Relaxed structures: Ag12In3Sn

One point defect at a time was put into Ag12In3Sn: Ag vacancy (next to 8 Ag and 4 In); Ag-on-In antisite (site 1 of 2). The perfect cell has 32 atoms. Its lattice was held, and the atoms relaxed.

Ag12In3Sn (Fmmm), relaxed in r2SCAN:
{"group": "Fmmm", "cell": {"a": 8.344, "b": 8.344, "c": 16.979}, "sites": [["Ag", "8e", 0.25, 0.25, 0], ["Ag", "8f", 0.25, 0.25, 0.25], ["Ag", "16m", 0, 0.2494, 0.3743], ["Ag", "16n", 0.2495, 0, 0.3745], ["In", "4b", 0, 0, 0.5], ["In", "8i", 0, 0, 0.2507], ["Sn", "4a", 0, 0, 0]]}

Ag12In3Sn (Fmmm), relaxed in PBEsol:
{"group": "Fmmm", "cell": {"a": 8.254, "b": 8.254, "c": 16.755}, "sites": [["Ag", "8e", 0.25, 0.25, 0], ["Ag", "8f", 0.25, 0.25, 0.25], ["Ag", "16m", 0, 0.2494, 0.3745], ["Ag", "16n", 0.2494, 0, 0.3746], ["In", "4b", 0, 0, 0.5], ["In", "8i", 0, 0, 0.2503], ["Sn", "4a", 0, 0, 0]]}

A neutral Ag vacancy (next to 8 Ag and 4 In) in Ag12In3Sn (Fmmm), 32-atom cell, relaxed in r2SCAN:
{"group": "C222", "cell": {"a": 8.344, "b": 16.979, "c": 8.344}, "sites": [["Ag", "2a", 0, 0, 0], ["Ag", "2b", 0, 0.5, 0], ["Ag", "2d", 0, 0, 0.5], ["Ag", "4g", 0, 0.2488, 0], ["Ag", "4h", 0, 0.2527, 0.5], ["Ag", "8l", 0.0003, 0.3762, 0.2506], ["Ag", "8l", 0.0003, 0.1239, 0.2508], ["Ag", "8l", 0.2496, 0.3768, 0.001], ["Ag", "8l", 0.2499, 0.3755, 0.4993], ["In", "4k", 0.25, 0.25, 0.25], ["In", "8l", 0.2423, 0.4995, 0.2588], ["Sn", "4k", 0.25, 0.25, 0.7503]]}

A neutral Ag vacancy (next to 8 Ag and 4 In) in Ag12In3Sn (Fmmm), 32-atom cell, relaxed in PBEsol:
{"group": "C222", "cell": {"a": 8.254, "b": 16.755, "c": 8.254}, "sites": [["Ag", "2a", 0, 0, 0], ["Ag", "2b", 0, 0.5, 0], ["Ag", "2d", 0, 0, 0.5], ["Ag", "4g", 0, 0.2487, 0], ["Ag", "4h", 0, 0.2522, 0.5], ["Ag", "8l", 0.0004, 0.1239, 0.251], ["Ag", "8l", 0.0005, 0.376, 0.2507], ["Ag", "8l", 0.2494, 0.3767, 0.001], ["Ag", "8l", 0.2496, 0.3753, 0.4993], ["In", "4k", 0.25, 0.25, 0.2497], ["In", "8l", 0.2423, 0.4999, 0.2585], ["Sn", "4k", 0.25, 0.25, 0.7505]]}

A neutral Ag-on-In antisite (site 1 of 2) in Ag12In3Sn (Fmmm), 32-atom cell, relaxed in r2SCAN:
32
Lattice="-5.8998 5.8998 0 -5.8998 -5.8998 0 2.9499 2.9499 8.4897" pbc="T T T"
Ag -5.903 -2.951 0.002
Ag -8.851 -0.003 0.002
Ag -2.948 0.003 0.002
Sn 0 0 0.037
In -2.95 2.95 0.042
Ag -5.897 2.951 0.002
Ag -4.417 -4.417 2.131
Ag -7.378 -1.478 2.146
Ag -4.423 -1.477 2.109
Ag -1.483 -1.483 2.131
Ag -7.377 1.477 2.109
Ag -4.422 1.478 2.146
Ag -1.491 1.491 2.169
Ag -4.409 4.409 2.169
Ag -5.909 -2.937 4.242
In -2.95 -2.95 4.235
Ag -8.837 -0.01 4.242
Ag -2.962 0.01 4.242
Ag -5.89 2.937 4.242
Ag -2.95 2.95 4.245
In -5.9 0 4.254
In 0 0 4.25
Ag -4.426 1.474 6.344
Ag -1.476 1.476 6.326
Ag -4.424 4.424 6.326
Ag -1.474 4.426 6.344
Ag -4.43 -1.469 6.376
Ag -1.479 -1.479 6.359
Ag -7.369 1.469 6.376
Ag 1.479 1.479 6.359
Sn -2.95 2.95 8.434
In 0 0 8.459

A neutral Ag-on-In antisite (site 1 of 2) in Ag12In3Sn (Fmmm), 32-atom cell, relaxed in PBEsol:
32
Lattice="-5.8368 5.8368 0 -5.8368 -5.8368 0 2.9184 2.9184 8.3775" pbc="T T T"
Ag -5.839 -2.92 0.001
Ag -8.757 -0.003 0.001
Ag -2.917 0.003 0.001
Sn 0 0 0.033
Ag -5.834 2.92 0.001
In -2.918 2.918 0.029
Ag -4.371 -4.371 2.103
Ag -7.301 -1.465 2.116
Ag -4.375 -1.462 2.084
Ag -1.466 -1.466 2.103
Ag -7.299 1.462 2.084
Ag -4.372 1.465 2.116
Ag -1.476 1.476 2.134
Ag -4.361 4.361 2.134
In -2.918 -2.918 4.186
In -5.837 0 4.193
Ag -2.929 0.012 4.187
In 0 0 4.188
Ag -5.824 2.908 4.187
Ag -2.918 2.918 4.192
Ag -0.012 2.929 4.187
Ag -2.908 5.824 4.187
Ag -1.462 1.462 6.248
Ag -4.375 4.375 6.248
Ag -4.383 -1.454 6.289
Ag -1.461 -1.461 6.275
Ag -7.291 1.454 6.289
Ag -4.375 1.462 6.262
Ag 1.461 1.461 6.275
Ag -1.462 4.375 6.262
In 0 0 8.35
Sn -2.918 2.918 8.34
